Relaxed structures: Mg4GeSiO8

One point defect at a time was put into Mg4GeSiO8: O vacancy (site 5 of 6); Mg vacancy (site 3 of 4). The perfect cell has 28 atoms. Its lattice was held, and the atoms relaxed.

A neutral O vacancy (site 5 of 6) in Mg4GeSiO8 (Ima2), 28-atom cell, relaxed in PBE (VASP):
27
Lattice="5.8193 0 0 2.9096 4.2059 5.8609 2.9096 -4.2059 5.8609" pbc="T T T"
O 4.364 -0.069 2.832
O 1.455 0.07 2.83
Mg 4.364 2.059 2.921
Ge 4.364 -3.086 4.312
Ge 7.274 3.091 4.311
O 2.884 -2.117 4.376
O 5.845 -2.117 4.376
Mg 2.897 -0.003 4.404
Mg 5.832 -0.003 4.404
O 2.936 2.097 4.401
O 5.793 2.097 4.401
O 4.364 -3.974 5.941
Mg 7.274 -2.329 5.883
O 7.274 -0.265 5.858
Mg 4.364 2.341 5.886
O 7.274 3.99 5.945
Mg 5.828 0.004 7.28
Mg 8.72 0.004 7.28
Si 4.364 -3.083 7.405
O 5.746 -2.167 7.366
O 8.802 -2.167 7.366
O 5.897 2.172 7.359
O 8.651 2.172 7.359
Si 7.274 3.096 7.4
O 4.364 0.029 8.783
O 7.274 -0.033 8.81
Mg 4.364 2.125 8.756

A neutral Mg vacancy (site 3 of 4) in Mg4GeSiO8 (Ima2), 28-atom cell, spin-polarized, relaxed in PBE (VASP):
27
Lattice="5.8193 0 0 2.9096 4.2059 5.8609 2.9096 -4.2059 5.8609" pbc="T T T"
O 4.324 -0.061 2.829
O 1.496 0.061 2.829
Mg 5.819 0 4.223
Ge 4.344 -3.053 4.365
O 2.88 -2.064 4.413
O 5.851 -2.118 4.371
Mg 2.91 0 4.447
O 2.939 2.064 4.413
O 5.787 2.118 4.371
Ge 7.294 3.053 4.365
O 7.149 -0.266 5.763
O 4.489 0.266 5.763
O 4.4 -3.98 5.945
Mg 7.302 -2.334 5.912
Mg 4.337 2.334 5.912
O 7.239 3.98 5.945
Mg 5.819 0 7.27
Si 4.373 -3.09 7.407
O 8.772 -2.283 7.361
O 5.741 -2.146 7.362
O 5.898 2.146 7.362
O 8.686 2.283 7.361
Si 7.266 3.09 7.407
Mg 7.302 -2.062 8.743
Mg 10.156 2.062 8.743
O 4.505 0.017 8.91
O 7.134 -0.017 8.91
